Trigonal Hf3S5Te from first principles

The starting structure is that of HfS2 (P-3m1), with 1/6 of the S replaced by Te in one ordered arrangement.

How was it computed?
VASP relaxed the cell in r2SCAN+D3(BJ), with PBE PAW potentials (S, Te, Hf_pv), a 450 eV cutoff, Gaussian smearing of 0.1 eV. A copy was also relaxed with rev-vdW-DF2 (VASP) and BEEF-vdW (VASP).

Computing times, on virtual CPUs of a shared Intel Xeon server
Method | k-points | One run
r2SCAN+D3(BJ) (VASP) | 11×11×2 | not given
r2SCAN+D3(BJ) (GPAW) | 11×11×2 | 2.3 min on 6 CPUs
rev-vdW-DF2 (VASP) | 11×11×2 | not given
BEEF-vdW (VASP) | 11×11×2 | not given
r2SCAN+rVV10 (VASP) | 11×11×2 | not given
HSE06+D3(BJ) (VASP) | 6×6×1 | not given
HSEsol (VASP) | 6×6×1 | not given
One run is the wall time to compute the 9-atom cell from scratch, at fixed geometry with those k-points, plus any analysis of its bands, orbitals and charges, which differs between methods.

The formation energy's elemental references include the S8 molecule. BEEF-vdW is a GGA with nonlocal correlation for dispersion forces, fitted with surface chemistry in mind. The density of states is a broadened average over interpolated bands, and can be 20% or more from the value at the Fermi level itself.

What does the calculation predict?
Method | Formation energy (eV/atom) | Volume per atom (Å³) | Density of states at E_F (states/eV per atom)
r2SCAN+D3(BJ) | −1.727 | 23.47 | 0.19
rev-vdW-DF2 | −1.567 | 23.14 | 0.21
BEEF-vdW | −1.495 | 25.57 | 0.21

It has no band gap in r2SCAN+D3(BJ), and the states at the Fermi level are mainly Hf d.

Where are the atoms?
The crystal is trigonal (P3m1). Its primitive cell in extended XYZ format, in Å:
9
Lattice="-1.8336 3.1759 0 -1.8336 -3.1759 0 0 0 18.1371" pbc="T T T"
S -1.834 1.059 4.807
S -1.834 1.059 10.641
S -1.834 -1.059 7.635
S -1.834 1.059 16.464
S -1.834 -1.059 13.467
Te -1.834 -1.059 1.592
Hf 0 0 17.803
Hf 0 0 6.226
Hf 0 0 12.051